Relaxed structures: YCu11Zn

One point defect at a time was put into YCu11Zn: Cu vacancy (next to 8 Cu and 2 Zn); Cu vacancy (next to 10 Cu); B interstitial. The perfect cell has 26 atoms. Its lattice was held, and the atoms relaxed.

YCu11Zn (P-1), relaxed in r2SCAN:
{"group": "P-1", "cell": {"a": 4.786, "b": 6.374, "c": 6.459, "alpha": 82.06, "beta": 68.42, "gamma": 67.95}, "sites": [["Cu", "1b", 0, 0, 0.5], ["Cu", "1c", 0, 0.5, 0], ["Cu", "1e", 0.5, 0.5, 0], ["Cu", "2i", 0.0094, 0.6408, 0.3533], ["Cu", "2i", 0.2767, 0.2241, 0.2224], ["Cu", "2i", 0.3501, 0.6408, 0.6467], ["Cu", "2i", 0.4994, 0.224, 0.7776], ["Y", "1a", 0, 0, 0], ["Zn", "1f", 0.5, 0, 0.5]]}

YCu11Zn (P-1), relaxed in PBEsol:
{"group": "P-1", "cell": {"a": 4.768, "b": 6.337, "c": 6.426, "alpha": 82.03, "beta": 68.39, "gamma": 67.9}, "sites": [["Cu", "1b", 0, 0, 0.5], ["Cu", "1c", 0, 0.5, 0], ["Cu", "1e", 0.5, 0.5, 0], ["Cu", "2i", 0.0094, 0.6412, 0.3527], ["Cu", "2i", 0.2779, 0.2228, 0.2213], ["Cu", "2i", 0.3498, 0.6412, 0.6472], ["Cu", "2i", 0.4994, 0.2228, 0.7787], ["Y", "1a", 0, 0, 0], ["Zn", "1f", 0.5, 0, 0.5]]}

A neutral Cu vacancy (next to 8 Cu and 2 Zn) in YCu11Zn (P-1), 26-atom cell, relaxed in r2SCAN:
25
Lattice="2.3928 -5.908 -0.0017 2.4142 0 6.0048 -7.1784 -5.908 0.0052" pbc="T T T"
Cu -3.589 -8.862 0.003
Cu -1.189 -8.843 0.039
Cu -1.196 -2.954 0.001
Y -2.37 -5.908 0.055
Cu -4.8 -7.216 1.327
Cu 0.077 -7.224 1.412
Cu -4.791 -4.581 1.359
Cu 0.056 -4.616 1.37
Cu -2.395 -8.008 2.141
Cu -2.368 -3.79 2.149
Cu 2.368 -3.777 2.092
Cu 0.016 -2.16 2.096
Zn 3.459 -5.912 2.938
Cu -3.579 -5.908 3.006
Zn -1.045 -5.904 3.067
Cu -2.369 -9.716 3.869
Cu 0.046 -8.039 3.913
Cu 0.006 -3.748 3.91
Cu 2.389 -2.118 3.858
Cu 2.358 -7.2 4.635
Cu 2.337 -4.592 4.593
Cu -2.367 -7.235 4.653
Cu -2.357 -4.6 4.684
Y 4.784 -5.908 5.95
Cu 3.603 -2.973 5.966

A neutral Cu vacancy (next to 8 Cu and 2 Zn) in YCu11Zn (P-1), 26-atom cell, relaxed in PBEsol:
25
Lattice="2.384 -5.8715 -0.0017 2.4054 0 5.9723 -7.1521 -5.8715 0.005" pbc="T T T"
Cu -3.576 -8.807 0.003
Cu -1.185 -8.788 0.04
Cu -1.192 -2.936 0.001
Y -2.365 -5.872 0.056
Cu -4.783 -7.167 1.315
Cu -4.773 -4.558 1.347
Cu 0.08 -7.17 1.396
Cu 0.057 -4.595 1.353
Cu -2.383 -7.954 2.127
Cu -2.358 -3.771 2.134
Cu 2.353 -3.757 2.081
Cu 0.01 -2.144 2.084
Zn 3.44 -5.877 2.917
Cu -3.565 -5.872 2.989
Zn -1.035 -5.867 3.055
Cu 2.38 -2.101 3.84
Cu -2.363 -9.66 3.85
Cu 0.052 -7.986 3.892
Cu 0.012 -3.728 3.89
Cu -2.357 -7.185 4.632
Cu 2.348 -7.148 4.619
Cu 2.326 -4.573 4.576
Cu -2.348 -4.576 4.664
Y -4.765 -5.871 5.923
Cu 3.59 -2.955 5.932

A neutral Cu vacancy (next to 10 Cu) in YCu11Zn (P-1), 26-atom cell, relaxed in r2SCAN:
25
Lattice="2.3928 -5.908 -0.0017 2.4142 0 6.0048 -7.1784 -5.908 0.0052" pbc="T T T"
Cu -1.288 -8.812 0.003
Y -2.408 -5.88 0.008
Cu -1.196 -2.954 0.001
Cu -4.705 -7.311 1.322
Cu -0.006 -7.221 1.328
Cu 0.012 -4.578 1.34
Cu -4.84 -4.535 1.303
Cu -2.466 -3.769 2.119
Cu 2.378 -3.806 2.129
Cu 0.006 -2.138 2.1
Cu -2.386 -8.012 2.15
Zn -5.963 -5.943 2.98
Cu -3.579 -5.908 3.006
Zn -1.194 -5.873 3.031
Cu 1.207 -5.908 3.002
Cu -2.378 -9.712 3.86
Cu -4.691 -8.047 3.893
Cu 0.036 -8.01 3.876
Cu 0.016 -3.77 3.907
Cu -2.317 -7.281 4.709
Cu 2.403 -7.238 4.665
Cu 2.421 -4.595 4.677
Cu -2.452 -4.505 4.69
Cu -3.476 -8.912 6.007
Y -4.749 -5.936 6.004

A neutral Cu vacancy (next to 10 Cu) in YCu11Zn (P-1), 26-atom cell, relaxed in PBEsol:
25
Lattice="2.384 -5.8715 -0.0017 2.4054 0 5.9723 -7.1521 -5.8715 0.005" pbc="T T T"
Cu -1.289 -8.754 0.003
Y -2.396 -5.843 0.007
Cu -1.192 -2.936 0.001
Cu -4.684 -7.256 1.304
Cu -0.007 -7.171 1.317
Cu 0.012 -4.556 1.327
Cu -4.825 -4.518 1.288
Cu -2.384 -7.963 2.133
Cu 2.376 -3.781 2.113
Cu -2.458 -3.748 2.103
Cu 0.008 -2.123 2.084
Zn -5.94 -5.908 2.964
Cu -3.565 -5.872 2.989
Cu 1.203 -5.872 2.986
Zn -1.19 -5.835 3.015
Cu -2.363 -9.652 3.845
Cu -4.673 -7.995 3.876
Cu 0.03 -7.962 3.859
Cu 0.014 -3.749 3.89
Cu 2.394 -7.187 4.646
Cu -2.306 -7.225 4.691
Cu 2.412 -4.572 4.655
Cu -2.447 -4.488 4.675
Cu -3.458 -8.861 5.974
Y -4.735 -5.9 5.972

A neutral B interstitial in YCu11Zn (P-1), 26-atom cell, relaxed in r2SCAN:
27
Lattice="2.3928 -5.908 -0.0017 2.4142 0 6.0048 -7.1784 -5.908 0.0052" pbc="T T T"
Cu -3.572 -8.862 0.003
Cu -5.963 -8.846 0.005
Y -6.993 -5.919 0.012
B 0.017 -5.908 0
Cu -1.179 -2.954 0.001
Cu -4.749 -7.26 1.368
Cu 0.013 -7.296 1.405
Cu -4.76 -4.547 1.375
Cu 0.02 -4.526 1.402
Cu -4.777 -9.686 2.125
Cu -2.399 -8.029 2.125
Cu -2.399 -3.8 2.138
Cu 0.011 -2.116 2.134
Zn -5.948 -5.902 2.993
Cu -3.561 -5.908 3.006
Zn -1.175 -5.914 3.019
Cu 1.224 -5.908 3.002
Cu -2.331 -9.695 3.885
Cu -4.723 -8.016 3.874
Cu 0.047 -8.038 3.885
Cu 0.045 -3.792 3.873
Cu -2.363 -7.269 4.636
Cu 2.428 -7.29 4.602
Cu -2.373 -4.556 4.643
Cu 2.436 -4.52 4.6
Y -0.13 -5.897 5.999
Cu -1.159 -2.97 6.006

A neutral B interstitial in YCu11Zn (P-1), 26-atom cell, relaxed in PBEsol:
27
Lattice="2.384 -5.8715 -0.0017 2.4054 0 5.9723 -7.1521 -5.8715 0.005" pbc="T T T"
Cu -3.559 -8.807 0.002
Y -6.979 -5.879 0.012
B 0.017 -5.872 0
Cu -3.56 -2.948 0.003
Cu -1.175 -2.936 0.001
Cu -4.734 -7.2 1.346
Cu 0.015 -7.255 1.403
Cu -4.741 -4.531 1.355
Cu 0.018 -4.496 1.4
Cu -4.757 -9.624 2.106
Cu -2.395 -7.979 2.111
Cu -2.392 -3.785 2.126
Cu 0.017 -2.098 2.117
Zn -5.926 -5.862 2.975
Cu -3.548 -5.872 2.989
Zn -1.171 -5.881 3.004
Cu 1.22 -5.872 2.986
Cu -2.317 -9.636 3.866
Cu -4.704 -7.958 3.853
Cu 0.045 -7.991 3.871
Cu 0.039 -3.773 3.857
Cu -2.355 -7.212 4.624
Cu 2.422 -7.247 4.572
Cu -2.363 -4.543 4.633
Cu 2.425 -4.488 4.569
Cu -3.536 -8.795 5.975
Y -0.117 -5.864 5.967
